Relaxed structures: PtPdTe4

In PtPdTe4, every Pt atom was replaced by Ti, Zr or Hf. Each began in the structure of PtPdTe4, and the atoms and the lattice relaxed within its symmetry.

PtPdTe4 (P-3m1), relaxed in r2SCAN (our DFT code):
{"group": "P-3m1", "cell": {"a": 4.059, "c": 10.711}, "sites": [["Pd", "1a", 0, 0, 0], ["Pt", "1b", 0, 0, 0.5], ["Te", "2d", "1/3", "2/3", 0.1275], ["Te", "2d", "1/3", "2/3", 0.6275]]}

PtPdTe4 (P-3m1), relaxed in rSCAN (VASP):
{"group": "P-3m1", "cell": {"a": 4.063, "c": 10.709}, "sites": [["Pd", "1a", 0, 0, 0], ["Pt", "1b", 0, 0, 0.5], ["Te", "2d", "1/3", "2/3", 0.1273], ["Te", "2d", "1/3", "2/3", 0.6274]]}

PtPdTe4 (P-3m1), relaxed in OFR2 (VASP):
{"group": "P-3m1", "cell": {"a": 4.035, "c": 10.4}, "sites": [["Pd", "1a", 0, 0, 0], ["Pt", "1b", 0, 0, 0.5], ["Te", "2d", "1/3", "2/3", 0.1307], ["Te", "2d", "1/3", "2/3", 0.6311]]}

TiPdTe4 (P-3m1), relaxed in r2SCAN (our DFT code):
{"group": "P-3m1", "cell": {"a": 3.947, "c": 12.319}, "sites": [["Pd", "1a", 0, 0, 0], ["Te", "2d", "1/3", "2/3", 0.1139], ["Te", "2d", "1/3", "2/3", 0.6324], ["Ti", "1b", 0, 0, 0.5]]}

TiPdTe4 (P-3m1), relaxed in PBEsol (our DFT code):
{"group": "P-3m1", "cell": {"a": 3.896, "c": 11.524}, "sites": [["Pd", "1a", 0, 0, 0], ["Te", "2d", "1/3", "2/3", 0.1217], ["Te", "2d", "1/3", "2/3", 0.642], ["Ti", "1b", 0, 0, 0.5]]}

TiPdTe4 (P-3m1), relaxed in rSCAN (VASP):
{"group": "P-3m1", "cell": {"a": 3.947, "c": 12.283}, "sites": [["Pd", "1a", 0, 0, 0], ["Te", "2d", "1/3", "2/3", 0.1141], ["Te", "2d", "1/3", "2/3", 0.6329], ["Ti", "1b", 0, 0, 0.5]]}

TiPdTe4 (P-3m1), relaxed in OFR2 (VASP):
{"group": "P-3m1", "cell": {"a": 3.912, "c": 11.789}, "sites": [["Pd", "1a", 0, 0, 0], ["Te", "2d", "1/3", "2/3", 0.1191], ["Te", "2d", "1/3", "2/3", 0.6381], ["Ti", "1b", 0, 0, 0.5]]}

ZrPdTe4 (P-3m1), relaxed in r2SCAN (our DFT code):
{"group": "P-3m1", "cell": {"a": 4.025, "c": 12.511}, "sites": [["Pd", "1a", 0, 0, 0], ["Te", "2d", "1/3", "2/3", 0.1089], ["Te", "2d", "1/3", "2/3", 0.6409], ["Zr", "1b", 0, 0, 0.5]]}

ZrPdTe4 (P-3m1), relaxed in PBEsol (our DFT code):
{"group": "P-3m1", "cell": {"a": 3.956, "c": 11.744}, "sites": [["Pd", "1a", 0, 0, 0], ["Te", "2d", "1/3", "2/3", 0.1163], ["Te", "2d", "1/3", "2/3", 0.6518], ["Zr", "1b", 0, 0, 0.5]]}

ZrPdTe4 (P-3m1), relaxed in rSCAN (VASP):
{"group": "P-3m1", "cell": {"a": 4.025, "c": 12.462}, "sites": [["Pd", "1a", 0, 0, 0], ["Te", "2d", "1/3", "2/3", 0.1093], ["Te", "2d", "1/3", "2/3", 0.6415], ["Zr", "1b", 0, 0, 0.5]]}

ZrPdTe4 (P-3m1), relaxed in OFR2 (VASP):
{"group": "P-3m1", "cell": {"a": 3.98, "c": 12.006}, "sites": [["Pd", "1a", 0, 0, 0], ["Te", "2d", "1/3", "2/3", 0.1137], ["Te", "2d", "1/3", "2/3", 0.6472], ["Zr", "1b", 0, 0, 0.5]]}

HfPdTe4 (P-3m1), relaxed in r2SCAN (our DFT code):
{"group": "P-3m1", "cell": {"a": 4.013, "c": 12.82}, "sites": [["Hf", "1b", 0, 0, 0.5], ["Pd", "1a", 0, 0, 0], ["Te", "2d", "1/3", "2/3", 0.1071], ["Te", "2d", "1/3", "2/3", 0.6353]]}

HfPdTe4 (P-3m1), relaxed in PBEsol (our DFT code):
{"group": "P-3m1", "cell": {"a": 3.956, "c": 11.806}, "sites": [["Hf", "1b", 0, 0, 0.5], ["Pd", "1a", 0, 0, 0], ["Te", "2d", "1/3", "2/3", 0.1156], ["Te", "2d", "1/3", "2/3", 0.6482]]}

HfPdTe4 (P-3m1), relaxed in rSCAN (VASP):
{"group": "P-3m1", "cell": {"a": 4.011, "c": 12.762}, "sites": [["Hf", "1b", 0, 0, 0.5], ["Pd", "1a", 0, 0, 0], ["Te", "2d", "1/3", "2/3", 0.1075], ["Te", "2d", "1/3", "2/3", 0.6356]]}

HfPdTe4 (P-3m1), relaxed in OFR2 (VASP):
{"group": "P-3m1", "cell": {"a": 3.973, "c": 12.119}, "sites": [["Hf", "1b", 0, 0, 0.5], ["Pd", "1a", 0, 0, 0], ["Te", "2d", "1/3", "2/3", 0.113], ["Te", "2d", "1/3", "2/3", 0.6428]]}

TiPdTe4 (P-3m1), held on the lattice of PtPdTe4, spin-polarized, relaxed in r2SCAN (our DFT code):
{"group": "P-3m1", "cell": {"a": 4.06, "c": 10.702}, "sites": [["Pd", "1a", 0, 0, 0], ["Te", "2d", "1/3", "2/3", 0.1212], ["Te", "2d", "1/3", "2/3", 0.6433], ["Ti", "1b", 0, 0, 0.5]]}

TiPdTe4 (P-3m1), held on the lattice of PtPdTe4, spin-polarized, relaxed in PBEsol (our DFT code):
{"group": "P-3m1", "cell": {"a": 4.041, "c": 10.232}, "sites": [["Pd", "1a", 0, 0, 0], ["Te", "2d", "1/3", "2/3", 0.1235], ["Te", "2d", "1/3", "2/3", 0.6472], ["Ti", "1b", 0, 0, 0.5]]}

TiPdTe4 (P-3m1), held on the lattice of PtPdTe4, spin-polarized, relaxed in rSCAN (VASP):
{"group": "P-3m1", "cell": {"a": 4.063, "c": 10.709}, "sites": [["Pd", "1a", 0, 0, 0], ["Te", "2d", "1/3", "2/3", 0.121], ["Te", "2d", "1/3", "2/3", 0.6431], ["Ti", "1b", 0, 0, 0.5]]}

TiPdTe4 (P-3m1), held on the lattice of PtPdTe4, spin-polarized, relaxed in OFR2 (VASP):
{"group": "P-3m1", "cell": {"a": 4.035, "c": 10.401}, "sites": [["Pd", "1a", 0, 0, 0], ["Te", "2d", "1/3", "2/3", 0.1234], ["Te", "2d", "1/3", "2/3", 0.6458], ["Ti", "1b", 0, 0, 0.5]]}
